Computed properties of BaTi2SnO6 (P4/mmm)

BaTi2SnO6 was built from PbTi2SnO6 (P4/mmm; itself made from PbTiO3 by substitution) by replacing Pb by Ba.

Method
PBEsol: plane-wave DFT (our DFT code), gave the structure
HSE06: hybrid DFT (our DFT code), at the PBEsol geometry
PBEsol+U: plane-wave DFT (Quantum ESPRESSO; U = 3 eV on Ti 3d with atomic projectors), at the PBEsol geometry

Computing times, on virtual CPUs of a shared Intel Xeon (Granite Rapids) server
Method | k-points | One run
PBEsol (our DFT code) | 6×6×3 | 8.8 s on 1 CPU
PBEsol+U (Quantum ESPRESSO) | 6×6×3 | not given
HSE06 (our DFT code) | 4×4×2 | 2.6 min on 1 CPU
One run is the wall time to compute the 10-atom cell from scratch, at fixed geometry with those k-points, plus any analysis of its bands, orbitals and charges, which differs between methods.

A machine-learned potential finds that this structure, once disturbed, distorts and gains at least 70 meV per atom.

Properties
Property | Method and value
Band gap (eV) | PBEsol gives 1.41, HSE06 gives 2.45, PBEsol+U gives 1.71
Formation energy (eV/atom) | PBEsol gives −2.750
Volume per atom (Å³) | PBEsol gives 12.19
Highest TO phonon at Γ (cm⁻¹) | PBEsol gives 699

In PBEsol the gap is indirect; the valence edge is mainly O p and Sn s; the conduction edge is mainly Ti d. mBJ in the program VASP has no result, as it failed a test of convergence.

Stability
At 0 K, PBEsol finds it unstable, with imaginary vibration at the zone centre (down to 171i cm⁻¹).

Structure
data_BaTi2SnO6
_symmetry_space_group_name_H-M 'P4/mmm'
_symmetry_Int_Tables_number 123
_cell_length_a 3.938
_cell_length_b 3.938
_cell_length_c 7.859
_cell_angle_alpha 90
_cell_angle_beta 90
_cell_angle_gamma 90
loop_
_atom_site_label
_atom_site_fract_x
_atom_site_fract_y
_atom_site_fract_z
O1 0 0.5 0.245
O2 0.5 0.5 0
O3 0.5 0.5 0.5
Ti1 0.5 0.5 0.2458
Sn1 0 0 0
Ba1 0 0 0.5

Ti has 6 O at 1.93 to 2.00 Å.